Relaxed structures: SrHfO3

Biaxial strain was applied to SrHfO3 in the (001) plane. Positive strain is tensile. Indices refer to the conventional cell of the ordered crystal (I4/mcm). The atoms and the rest of the lattice relaxed, so that the only stress is the imposed one.

SrHfO3 (I4/mcm), -0.8% biaxial strain in the (001) plane, relaxed in PBE (VASP):
{"group": "I4/mcm", "cell": {"a": 5.733, "c": 8.36}, "sites": [["Hf", "4c", 0, 0, 0], ["O", "4a", 0, 0, 0.25], ["O", "8h", 0.195, 0.305, 0.5], ["Sr", "4b", 0, 0.5, 0.25]]}

SrHfO3 (I4/mcm), -1.6% biaxial strain in the (001) plane, relaxed in PBE (VASP):
{"group": "I4/mcm", "cell": {"a": 5.686, "c": 8.397}, "sites": [["Hf", "4c", 0, 0, 0], ["O", "4a", 0, 0, 0.25], ["O", "8h", 0.1923, 0.3077, 0.5], ["Sr", "4b", 0, 0.5, 0.25]]}

SrHfO3 (I4/mcm), -2.4% biaxial strain in the (001) plane, relaxed in PBE (VASP):
{"group": "I4/mcm", "cell": {"a": 5.64, "c": 8.435}, "sites": [["Hf", "4c", 0, 0, 0], ["O", "4a", 0, 0, 0.25], ["O", "8h", 0.1892, 0.3108, 0.5], ["Sr", "4b", 0, 0.5, 0.25]]}

SrHfO3 (I4/mcm), -2.4% biaxial strain in the (001) plane, other dimensions held, relaxed in PBE (VASP):
{"group": "I4/mcm", "cell": {"a": 5.64, "c": 8.325}, "sites": [["Hf", "4c", 0, 0, 0], ["O", "4a", 0, 0, 0.25], ["O", "8h", 0.1897, 0.3103, 0.5], ["Sr", "4b", 0, 0.5, 0.25]]}
